Relaxed structures: PdAuSn8

In PdAuSn8, every Pd atom was replaced by Co, Cu or Ag. Each began in the structure of PdAuSn8, and the atoms and the lattice relaxed within its symmetry.

PdAuSn8 (C222), relaxed in LAK (VASP):
{"group": "C222", "cell": {"a": 6.767, "b": 11.882, "c": 6.749}, "sites": [["Au", "2c", 0, 0.5, 0.5], ["Pd", "2a", 0, 0, 0], ["Sn", "8l", 0.1603, 0.1228, 0.668], ["Sn", "8l", 0.1718, 0.3787, 0.1558]]}

PdAuSn8 (C222), relaxed in WC (SIESTA):
{"group": "C222", "cell": {"a": 6.513, "b": 11.592, "c": 6.543}, "sites": [["Au", "2c", 0, 0.5, 0.5], ["Pd", "2a", 0, 0, 0], ["Sn", "8l", 0.1574, 0.1296, 0.674], ["Sn", "8l", 0.1691, 0.373, 0.1624]]}

CoAuSn8 (C222), relaxed in r2SCAN (VASP):
{"group": "C222", "cell": {"a": 6.451, "b": 11.425, "c": 6.434}, "sites": [["Au", "2c", 0, 0.5, 0.5], ["Co", "2a", 0, 0, 0], ["Sn", "8l", 0.1532, 0.1273, 0.6808], ["Sn", "8l", 0.183, 0.3781, 0.1531]]}

CoAuSn8 (C222), relaxed in WC (SIESTA):
{"group": "C222", "cell": {"a": 6.448, "b": 11.39, "c": 6.441}, "sites": [["Au", "2c", 0, 0.5, 0.5], ["Co", "2a", 0, 0, 0], ["Sn", "8l", 0.1511, 0.1282, 0.6825], ["Sn", "8l", 0.1806, 0.3776, 0.155]]}

CuAuSn8 (C222), relaxed in LAK (VASP):
{"group": "C222", "cell": {"a": 6.709, "b": 12.013, "c": 6.699}, "sites": [["Au", "2c", 0, 0.5, 0.5], ["Cu", "2a", 0, 0, 0], ["Sn", "8l", 0.1611, 0.1233, 0.6739], ["Sn", "8l", 0.1777, 0.3775, 0.1547]]}

CuAuSn8 (C222), relaxed in WC (SIESTA):
{"group": "C222", "cell": {"a": 6.485, "b": 11.644, "c": 6.511}, "sites": [["Au", "2c", 0, 0.5, 0.5], ["Cu", "2a", 0, 0, 0], ["Sn", "8l", 0.1573, 0.1293, 0.6774], ["Sn", "8l", 0.1726, 0.3732, 0.1614]]}

AgAuSn8 (C222), relaxed in WC (SIESTA):
{"group": "C222", "cell": {"a": 6.556, "b": 11.718, "c": 6.625}, "sites": [["Ag", "2a", 0, 0, 0], ["Au", "2c", 0, 0.5, 0.5], ["Sn", "8l", 0.1602, 0.3696, 0.1674], ["Sn", "8l", 0.1611, 0.1306, 0.6671]]}

CoAuSn8 (C222), held on the lattice of PdAuSn8, relaxed in r2SCAN (VASP):
{"group": "C222", "cell": {"a": 6.497, "b": 11.68, "c": 6.535}, "sites": [["Au", "2c", 0, 0.5, 0.5], ["Co", "2a", 0, 0, 0], ["Sn", "8l", 0.1555, 0.1255, 0.6817], ["Sn", "8l", 0.1858, 0.3792, 0.1525]]}

CoAuSn8 (C222), held on the lattice of PdAuSn8, relaxed in PBEsol (VASP):
{"group": "C222", "cell": {"a": 6.461, "b": 11.507, "c": 6.497}, "sites": [["Au", "2c", 0, 0.5, 0.5], ["Co", "2a", 0, 0, 0], ["Sn", "8l", 0.153, 0.1261, 0.6832], ["Sn", "8l", 0.1822, 0.379, 0.1548]]}

CoAuSn8 (C222), held on the lattice of PdAuSn8, relaxed in WC (SIESTA):
{"group": "C222", "cell": {"a": 6.512, "b": 11.595, "c": 6.542}, "sites": [["Au", "2c", 0, 0.5, 0.5], ["Co", "2a", 0, 0, 0], ["Sn", "8l", 0.1525, 0.1267, 0.6836], ["Sn", "8l", 0.1825, 0.3787, 0.155]]}
